Relaxed structures: SiGe

A uniaxial stress strained SiGe along [0001]. Positive strain is tensile. The atoms and the rest of the lattice relaxed, so that the only stress is the imposed one.

SiGe (P-3m1), relaxed in LDA (CP2K):
{"group": "P-3m1", "cell": {"a": 3.869, "c": 12.696}, "sites": [["Ge", "2c", 0, 0, 0.0952], ["Ge", "2d", "1/3", "2/3", 0.6541], ["Si", "2c", 0, 0, 0.4087], ["Si", "2d", "1/3", "2/3", 0.8425]]}

SiGe (P-3m1), -1.5% uniaxial strain along [0001], relaxed in PBEsol (GPAW):
{"group": "P-3m1", "cell": {"a": 3.932, "c": 12.665}, "sites": [["Ge", "2c", 0, 0, 0.0962], ["Ge", "2d", "1/3", "2/3", 0.6531], ["Si", "2c", 0, 0, 0.4084], ["Si", "2d", "1/3", "2/3", 0.8428]]}

SiGe (P-3m1), -1.5% uniaxial strain along [0001], relaxed in LDA (CP2K):
{"group": "P-3m1", "cell": {"a": 3.877, "c": 12.508}, "sites": [["Ge", "2c", 0, 0, 0.0958], ["Ge", "2d", "1/3", "2/3", 0.6535], ["Si", "2c", 0, 0, 0.4081], ["Si", "2d", "1/3", "2/3", 0.8431]]}

SiGe (P-3m1), -3% uniaxial strain along [0001], relaxed in PBEsol (GPAW):
{"group": "P-3m1", "cell": {"a": 3.943, "c": 12.472}, "sites": [["Ge", "2c", 0, 0, 0.0969], ["Ge", "2d", "1/3", "2/3", 0.6524], ["Si", "2c", 0, 0, 0.4077], ["Si", "2d", "1/3", "2/3", 0.8435]]}

SiGe (P-3m1), -3% uniaxial strain along [0001], relaxed in LDA (CP2K):
{"group": "P-3m1", "cell": {"a": 3.887, "c": 12.318}, "sites": [["Ge", "2c", 0, 0, 0.0964], ["Ge", "2d", "1/3", "2/3", 0.6528], ["Si", "2c", 0, 0, 0.4075], ["Si", "2d", "1/3", "2/3", 0.8437]]}

SiGe (P-3m1), -4.5% uniaxial strain along [0001], relaxed in PBEsol (GPAW):
{"group": "P-3m1", "cell": {"a": 3.956, "c": 12.279}, "sites": [["Ge", "2c", 0, 0, 0.0977], ["Ge", "2d", "1/3", "2/3", 0.6514], ["Si", "2c", 0, 0, 0.4068], ["Si", "2d", "1/3", "2/3", 0.8444]]}

SiGe (P-3m1), -4.5% uniaxial strain along [0001], relaxed in r2SCAN (VASP):
{"group": "P-3m1", "cell": {"a": 3.94, "c": 12.264}, "sites": [["Ge", "2c", 0, 0, 0.0974], ["Ge", "2d", "1/3", "2/3", 0.6518], ["Si", "2c", 0, 0, 0.407], ["Si", "2d", "1/3", "2/3", 0.8441]]}

SiGe (P-3m1), -4.5% uniaxial strain along [0001], relaxed in LDA (CP2K):
{"group": "P-3m1", "cell": {"a": 3.898, "c": 12.127}, "sites": [["Ge", "2c", 0, 0, 0.0971], ["Ge", "2d", "1/3", "2/3", 0.652], ["Si", "2c", 0, 0, 0.4067], ["Si", "2d", "1/3", "2/3", 0.8445]]}

SiGe (P-3m1), -4.5% uniaxial strain along [0001], other dimensions held, relaxed in PBEsol (GPAW):
{"group": "P-3m1", "cell": {"a": 3.922, "c": 12.279}, "sites": [["Ge", "2c", 0, 0, 0.0974], ["Ge", "2d", "1/3", "2/3", 0.6519], ["Si", "2c", 0, 0, 0.4071], ["Si", "2d", "1/3", "2/3", 0.8441]]}

SiGe (P-3m1), -4.5% uniaxial strain along [0001], other dimensions held, relaxed in LDA (CP2K):
{"group": "P-3m1", "cell": {"a": 3.869, "c": 12.127}, "sites": [["Ge", "2c", 0, 0, 0.0968], ["Ge", "2d", "1/3", "2/3", 0.6523], ["Si", "2c", 0, 0, 0.4069], ["Si", "2d", "1/3", "2/3", 0.8442]]}
